Relaxed structures: Sc2GaAlO6

In Sc2GaAlO6, every Ga atom was replaced by Y, In or Bi. Each began in the structure of Sc2GaAlO6, and the atoms and the lattice relaxed within its symmetry.

Sc2YAlO6 (R3), relaxed in LDA (VASP):
{"group": "R3", "cell": {"a": 5.277, "c": 13.469}, "sites": [["Al", "3a", 0, 0, 0.6482], ["O", "9b", 0.0347, 0.6182, 0.4099], ["O", "9b", 0.0416, 0.3358, 0.2462], ["Sc", "3a", 0, 0, 0.148], ["Sc", "3a", 0, 0, 0.8619], ["Y", "3a", 0, 0, 0.3737]]}

Sc2InAlO6 (R3), relaxed in LDA (VASP):
{"group": "R3", "cell": {"a": 5.206, "c": 13.675}, "sites": [["Al", "3a", 0, 0, 0.3505], ["In", "3a", 0, 0, 0.6388], ["O", "9b", 0.0356, 0.3335, 0.4181], ["O", "9b", 0.0635, 0.6908, 0.9216], ["Sc", "3a", 0, 0, 0.1379], ["Sc", "3a", 0, 0, 0.8537]]}

Sc2BiAlO6 (R3), relaxed in LDA (VASP):
{"group": "R3", "cell": {"a": 5.344, "c": 13.545}, "sites": [["Al", "3a", 0, 0, 0.6479], ["Bi", "3a", 0, 0, 0.3761], ["O", "9b", 0.0337, 0.5972, 0.4099], ["O", "9b", 0.0437, 0.3393, 0.2455], ["Sc", "3a", 0, 0, 0.149], ["Sc", "3a", 0, 0, 0.8608]]}

Sc2InAlO6 (R3), held on the lattice of Sc2GaAlO6, relaxed in LDA (VASP):
{"group": "R3", "cell": {"a": 5.061, "c": 13.608}, "sites": [["Al", "3a", 0, 0, 0.6503], ["In", "3a", 0, 0, 0.3614], ["O", "9b", 0.0277, 0.7322, 0.7444], ["O", "9b", 0.038, 0.3348, 0.2484], ["Sc", "3a", 0, 0, 0.1474], ["Sc", "3a", 0, 0, 0.8627]]}
